Computed properties of Y2ZnAl3 (P63/mmc)

Y2ZnAl3 was modelled from Sc2ZnAl3 (P63/mmc) by replacing Sc by Y.

How was it computed?
Structure relaxed by r2SCAN in a DFT program. Relaxed separately: the hybrid HSE06 and PBEsol.

Computing times, on virtual CPUs of a shared AMD EPYC server
Method | k-points | One run
r2SCAN | 7×7×4 | 50 s on 1 CPU
PBEsol | 7×7×4 | 31 s on 1 CPU
r2SCAN+D3(BJ)-ATM+SOC | 7×7×4 | 74 s on 1 CPU
HSE06 | 7×7×4 | 40 s on 6 CPUs
One run is the wall time to compute the 12-atom cell from scratch, at fixed geometry with those k-points, plus any analysis of its bands, orbitals and charges, which differs between methods.

The resistivity is only the part that phonons cause in a perfect, ordered crystal, by the Boltzmann equation with harmonic phonons and no thermal expansion. In tests, half of 74 compounds measured 1.1 to 2 times r2SCAN's value, or 1.2 to 2.1 times PBEsol's, in part from their defects. A quarter measured more, carbides often several times as much, and a few about a third less than was computed. The mean over directions is the inverse of the mean conductivity, and is near a polycrystal's value. HSE06 tends to make a metal's bands too wide and its moments too large, so a GGA is often nearer to measurement.

Where are the atoms?
data_Y2ZnAl3
_symmetry_space_group_name_H-M 'P63/mmc'
_symmetry_Int_Tables_number 194
_cell_length_a 5.552
_cell_length_b 5.552
_cell_length_c 8.926
_cell_angle_alpha 90
_cell_angle_beta 90
_cell_angle_gamma 120
loop_
_atom_site_label
_atom_site_fract_x
_atom_site_fract_y
_atom_site_fract_z
Al1 0.3392 0.1696 0.25
Y1 0.3333 0.6667 0.0704
Zn1 0 0 0

What does the calculation predict?
Property | Method and value
Formation energy (eV/atom) | r2SCAN gives −0.528, HSE06 gives −0.523, PBEsol gives −0.494
Volume per atom (Å³) | r2SCAN gives 19.86, HSE06 gives 20.10, PBEsol gives 19.44
Resistivity from phonons at 300 K (mean over directions), in μΩ cm | r2SCAN gives 34.6, PBEsol gives 35.1
Bulk modulus (GPa) | HSE06 gives 77, PBEsol gives 80

It has no band gap in r2SCAN, and the states at the Fermi level are mainly Y d and Al p. It has none in HSE06 either.

What is known of its stability?
At 0 K, r2SCAN finds no imaginary vibration in a supercell of 96 atoms.